Orthorhombic ScCrSi3 from first principles

The starting structure is that of PrNiGe3 (Cmmm), with Ni replaced by Cr, Pr replaced by Sc, and Ge replaced by Si.

Method
VASP relaxed the atoms and the lattice in PBE, with PBE PAW potentials (Si, Sc_sv, Cr_pv), a 520 eV cutoff, Gaussian smearing of 0.1 eV and 7×7×7 k-points along the computed cell's own vectors. The spins are collinear and spin–orbit coupling is left out, so no moment has an orbital part. An atom's moment is the part within a sphere round it, so the atoms' moments needn't add up to the cell's. In a test, such moments on V to Ni lay typically 0.2 to 0.4 μB from measured ordered moments. In a test, a search of spin orders like the one below ended with antiparallel spins for three in four known antiferromagnets, and with parallel ones for seven in eight ferromagnets.

Computing times, on virtual CPUs of a shared Intel Xeon server
Method | k-points | Work | Runs | Total CPU time
PBE (VASP) | 7×7×7 | 1 cell of 10 atoms, relaxed | 8 | 2.5 h
A total includes any relaxation, mostly from another method's geometry, and further runs for band edges, spin states, other properties or references, whose cells and meshes can differ.

A machine-learned potential finds that the relaxed structure, once disturbed, distorts and gains about 34 meV per atom or more. The PBE formation energy is against the pure elements, each relaxed by the same method, and has no fitted corrections. In a test on known compounds, such values lay typically 0.05 eV per atom from measured enthalpies, and over 0.18 in one case of ten. It doesn't show whether the crystal is stable against other compounds.

Structure
The crystal is orthorhombic, Cmmm (No. 65), with a = 3.751 Å, b = 22.558 Å, c = 3.798 Å. These and the sites are of the conventional cell, and the computed one has 10 atoms.

Element | Site | Position | Spin moment in PBE (μB)
Si | 4i | 0, 0.4475, 0 | −0.02
Si | 4j | 0, 0.0530, 1/2 | −0.02
Si | 4i | 0, 0.2182, 0 | 0.00
Sc | 4j | 0, 0.3245, 1/2 | 0.00
Cr | 4i | 0, 0.1135, 0 | 1.08

Results
Property | Method and value
Net spin moment of the 10-atom cell | PBE gives 2.15 μB
Formation energy | PBE gives −0.248 eV/atom
Volume | PBE gives 16.07 Å³ per atom

In PBE the state given has parallel spins, and no gap or one of under 0.1 eV. Its spins started with sizes of 3 μB on Cr. The crystal was first relaxed from a start with parallel spins, and two other patterns of signs were then tried at that geometry. The first state is the one given. The nearest other had antiparallel spins that cancel, and lay 2 meV per atom of Cr above it. So small a difference leaves the true order open. The relaxation kept the symmetry of the atoms and their starting spins. Any distortions of under 0.02 Å were then averaged out.